Relaxed structures: Mg4CdZnO6

One point defect at a time was put into Mg4CdZnO6: O vacancy (site 2 of 4); O vacancy (site 3 of 4); Mg vacancy (site 2 of 2). The perfect cell has 24 atoms. Its lattice was held, and the atoms relaxed.

Mg4CdZnO6 (P2/m), relaxed in r2SCAN (VASP):
{"group": "P2/m", "cell": {"a": 5.277, "b": 3.037, "c": 7.509, "beta": 90.12}, "sites": [["Cd", "1e", 0.5, 0.5, 0], ["Mg", "2m", 0.3315, 0, 0.3401], ["Mg", "2n", 0.1656, 0.5, 0.6603], ["O", "1c", 0, 0, 0.5], ["O", "1h", 0.5, 0.5, 0.5], ["O", "2m", 0.323, 0, 0.8096], ["O", "2n", 0.1533, 0.5, 0.1789], ["Zn", "1a", 0, 0, 0]]}

A neutral O vacancy (site 2 of 4) in Mg4CdZnO6 (P2/m), 24-atom cell, relaxed in r2SCAN (VASP):
23
Lattice="0 -6.073 0 5.277 -3.0365 -0.0056 -0.0079 3.0365 7.5091" pbc="T T T"
Zn 5.157 -6.073 0.062
Zn 5.209 -3.037 0.097
O 3.521 -6.073 1.328
O 0.807 -4.585 1.42
O 0.807 -1.488 1.42
O 3.586 -3.037 1.506
Mg 4.38 -4.567 2.523
Mg 1.771 -3.037 2.519
Mg 4.38 -1.506 2.523
Mg 1.769 0 2.522
O 0.011 -3.037 3.733
O 2.667 -4.584 3.802
O 2.667 -1.489 3.802
O 0.059 0 3.848
Mg 3.642 -6.073 4.944
Mg 0.876 -4.499 4.907
Mg 0.876 -1.575 4.907
Mg 3.577 -3.037 4.992
O 1.759 -3.037 6.035
O 4.544 -4.553 6.186
O 4.544 -1.52 6.186
Cd 2.462 -1.339 7.346
Cd 2.462 1.339 7.346

A neutral O vacancy (site 2 of 4) in Mg4CdZnO6 (P2/m), 24-atom cell, relaxed in PBEsol (VASP):
23
Lattice="0 -6.0859 0 5.2865 -3.0429 -0.0052 -0.0073 3.0429 7.5073" pbc="T T T"
Zn 5.165 -6.086 0.069
Zn 5.217 -3.043 0.086
O 3.523 -6.086 1.321
O 0.808 -4.593 1.41
O 0.808 -1.493 1.41
O 3.594 -3.043 1.5
Mg 1.772 -6.086 2.513
Mg 4.387 -4.578 2.52
Mg 1.775 -3.043 2.512
Mg 4.387 -1.508 2.52
O 0.011 -3.043 3.732
O 2.671 -4.593 3.802
O 2.671 -1.493 3.802
O 0.059 0 3.845
Mg 0.881 -4.512 4.911
Mg 0.881 -1.574 4.911
Mg 3.644 -6.086 4.951
Mg 3.583 -3.043 4.999
O 1.763 -3.043 6.046
O 4.558 -4.56 6.194
O 4.558 -1.525 6.194
Cd 2.467 -1.34 7.346
Cd 2.467 1.34 7.346

A neutral O vacancy (site 2 of 4) in Mg4CdZnO6 (P2/m), 24-atom cell, relaxed in LDA (CP2K):
23
Lattice="0 -6.0538 0 5.2577 -3.0269 -0.006 -0.0084 3.0269 7.4738" pbc="T T T"
Zn 5.12 -6.054 0.072
Zn 5.183 -3.027 0.083
O 3.502 -6.054 1.307
O 0.798 -4.565 1.388
O 0.798 -1.489 1.388
O 3.58 -3.027 1.482
Mg 1.76 -6.054 2.491
Mg 4.365 -4.555 2.51
Mg 1.767 -3.027 2.503
Mg 4.365 -1.499 2.51
O 0.008 -3.027 3.717
O 2.656 -4.567 3.778
O 2.656 -1.487 3.778
O 0.058 0 3.823
Mg 3.612 -6.054 4.941
Mg 0.881 -4.492 4.897
Mg 0.881 -1.562 4.897
Mg 3.566 -3.027 4.976
O 1.762 -3.027 6.023
O 4.544 -4.532 6.18
O 4.544 -1.521 6.18
Cd 2.449 -1.333 7.316
Cd 2.449 1.333 7.316

A neutral O vacancy (site 3 of 4) in Mg4CdZnO6 (P2/m), 24-atom cell, relaxed in r2SCAN (VASP):
{"group": "C2/m", "cell": {"a": 10.554, "b": 6.073, "c": 9.169, "beta": 125.02}, "sites": [["Cd", "4g", 0, 0.2519, 0], ["Mg", "4i", 0.2454, 0, 0.6591], ["Mg", "4i", 0.2492, 0.5, 0.6624], ["Mg", "8j", 0.0024, 0.2473, 0.3382], ["O", "2c", 0, 0, 0.5], ["O", "4f", 0.25, 0.25, 0.5], ["O", "4i", 0.0068, 0, 0.1896], ["O", "4i", 0.0072, 0.5, 0.1926], ["O", "8j", 0.2375, 0.2498, 0.8216], ["Zn", "4i", 0.2487, 0.5, 0.9984]]}

A neutral O vacancy (site 3 of 4) in Mg4CdZnO6 (P2/m), 24-atom cell, relaxed in PBEsol (VASP):
{"group": "C2/m", "cell": {"a": 10.573, "b": 6.086, "c": 9.173, "beta": 125.08}, "sites": [["Cd", "4g", 0, 0.2474, 0], ["Mg", "4i", 0.2461, 0.5, 0.6601], ["Mg", "4i", 0.2499, 0.5, 0.3364], ["Mg", "8j", 0.0022, 0.2531, 0.3377], ["O", "2d", 0, 0.5, 0.5], ["O", "4f", 0.25, 0.25, 0.5], ["O", "4i", 0.006, 0.5, 0.1883], ["O", "4i", 0.0067, 0, 0.1925], ["O", "8j", 0.2377, 0.25, 0.8221], ["Zn", "4i", 0.2487, 0, 0.9979]]}

A neutral O vacancy (site 3 of 4) in Mg4CdZnO6 (P2/m), 24-atom cell, relaxed in LDA (CP2K):
{"group": "C2/m", "cell": {"a": 10.515, "b": 6.054, "c": 9.128, "beta": 125.04}, "sites": [["Cd", "4g", 0, 0.2523, 0], ["Mg", "4i", 0.246, 0, 0.6606], ["Mg", "4i", 0.2496, 0.5, 0.6633], ["Mg", "8j", 0.0025, 0.247, 0.3375], ["O", "2c", 0, 0, 0.5], ["O", "4f", 0.25, 0.25, 0.5], ["O", "4i", 0.0058, 0, 0.1874], ["O", "4i", 0.0064, 0.5, 0.1913], ["O", "8j", 0.2382, 0.2496, 0.8241], ["Zn", "4i", 0.2485, 0.5, 0.9976]]}

A neutral Mg vacancy (site 2 of 2) in Mg4CdZnO6 (P2/m), 24-atom cell, spin-polarized, relaxed in r2SCAN (VASP):
23
Lattice="0 -6.073 0 5.277 -3.0365 -0.0056 -0.0079 3.0365 7.5091" pbc="T T T"
Cd 2.622 -4.575 0.061
Cd 2.622 -1.498 0.061
O 0.7 -4.43 1.214
O 0.7 -1.643 1.214
O 3.801 -6.073 1.316
O 3.546 -3.037 1.432
Mg 4.41 -4.518 2.603
Mg 1.772 -3.037 2.608
Mg 4.41 -1.555 2.603
O 2.686 -4.477 3.823
O 0.009 -3.037 3.76
O 5.186 -3.037 3.825
O 2.686 -1.596 3.823
Mg 3.463 -6.073 4.863
Mg 0.897 -4.588 4.888
Mg 0.897 -1.485 4.888
Mg 3.516 -3.037 5.002
O 1.676 -3.037 6.147
O 1.704 0 6.096
O 4.457 -4.551 6.194
O 4.457 -1.522 6.194
Zn 0.008 0 7.389
Zn 5.258 0 7.493

A neutral Mg vacancy (site 2 of 2) in Mg4CdZnO6 (P2/m), 24-atom cell, spin-polarized, relaxed in PBEsol (VASP):
23
Lattice="0 -6.0859 0 5.2865 -3.0429 -0.0052 -0.0073 3.0429 7.5073" pbc="T T T"
Zn 0.005 0 0.013
Cd 2.627 -4.589 0.066
Cd 2.627 -1.497 0.066
O 0.715 -4.456 1.204
O 0.715 -1.63 1.204
O 3.788 -6.086 1.301
O 3.552 -3.043 1.432
Mg 4.418 -4.537 2.584
Mg 1.767 -3.043 2.583
Mg 4.418 -1.549 2.584
O 2.69 -4.487 3.822
O 0.008 -3.043 3.753
O 5.193 -3.043 3.827
O 2.69 -1.599 3.822
Mg 3.48 -6.086 4.881
Mg 0.896 -4.594 4.893
Mg 0.896 -1.492 4.893
Mg 3.522 -3.043 5.017
O 1.683 -3.043 6.135
O 1.707 0 6.101
O 4.46 -4.572 6.192
O 4.46 -1.514 6.192
Zn 0.005 0 7.415
